Relaxed structures: Mn2Fe2Co

One point defect at a time was put into Mn2Fe2Co: Co-on-Fe antisite; B interstitial. The perfect cell has 25 atoms. Its lattice was held, and the atoms relaxed.

Mn2Fe2Co (I4/mmm), spin-polarized, relaxed in r2SCAN:
{"group": "I4/mmm", "cell": {"a": 2.806, "c": 14.352}, "sites": [["Co", "2a", 0, 0, 0], ["Fe", "4e", 0, 0, 0.4015], ["Mn", "4e", 0, 0, 0.2042]]}

A neutral Co-on-Fe antisite in Mn2Fe2Co (I4/mmm), 25-atom cell, spin-polarized, relaxed in r2SCAN:
{"group": "I4", "cell": {"a": 6.274, "c": 14.352}, "sites": [["Co", "2a", 0, 0, 0.3982], ["Co", "2a", 0, 0, 0.9973], ["Co", "8c", 0.0994, 0.2984, 0.8991], ["Fe", "2a", 0, 0, 0.8013], ["Fe", "8c", 0.0979, 0.299, 0.4936], ["Fe", "8c", 0.1001, 0.3005, 0.3009], ["Mn", "2a", 0, 0, 0.204], ["Mn", "2a", 0, 0, 0.6033], ["Mn", "8c", 0.0995, 0.2988, 0.1021], ["Mn", "8c", 0.1, 0.3001, 0.7033]]}

A neutral Co-on-Fe antisite in Mn2Fe2Co (I4/mmm), 25-atom cell, spin-polarized, relaxed in PBEsol:
{"group": "I4", "cell": {"a": 6.181, "c": 14.201}, "sites": [["Co", "2a", 0, 0, 0.001], ["Co", "2a", 0, 0, 0.3998], ["Co", "8c", 0.1004, 0.3008, 0.8996], ["Fe", "2a", 0, 0, 0.8017], ["Fe", "8c", 0.0998, 0.2999, 0.3003], ["Fe", "8c", 0.1011, 0.3001, 0.4989], ["Mn", "2a", 0, 0, 0.1971], ["Mn", "2a", 0, 0, 0.6034], ["Mn", "8c", 0.0996, 0.3007, 0.1032], ["Mn", "8c", 0.1005, 0.2993, 0.6972]]}

A neutral B interstitial in Mn2Fe2Co (I4/mmm), 25-atom cell, spin-polarized, relaxed in r2SCAN (doubtful):
{"group": "I4", "cell": {"a": 6.274, "c": 14.352}, "sites": [["B", "2a", 0, 0, 0.9047], ["Co", "2a", 0, 0, 0.7789], ["Co", "8c", 0.1017, 0.3003, 0.3025], ["Fe", "2a", 0, 0, 0.2073], ["Fe", "2a", 0, 0, 0.3987], ["Fe", "8c", 0.1019, 0.3009, 0.8976], ["Fe", "8c", 0.1052, 0.309, 0.7048], ["Mn", "2a", 0, 0, 0.0318], ["Mn", "2a", 0, 0, 0.5991], ["Mn", "8c", 0.1028, 0.3066, 0.5047], ["Mn", "8c", 0.1049, 0.3057, 0.1085]]}

A neutral B interstitial in Mn2Fe2Co (I4/mmm), 25-atom cell, spin-polarized, relaxed in PBEsol:
{"group": "I4", "cell": {"a": 6.181, "c": 14.201}, "sites": [["B", "2a", 0, 0, 0.9049], ["Co", "2a", 0, 0, 0.7782], ["Co", "8c", 0.1007, 0.3003, 0.3028], ["Fe", "2a", 0, 0, 0.2061], ["Fe", "2a", 0, 0, 0.4021], ["Fe", "8c", 0.1006, 0.3019, 0.9031], ["Fe", "8c", 0.107, 0.3061, 0.7028], ["Mn", "2a", 0, 0, 0.0344], ["Mn", "2a", 0, 0, 0.5975], ["Mn", "8c", 0.1024, 0.2992, 0.5064], ["Mn", "8c", 0.1058, 0.3118, 0.1023]]}
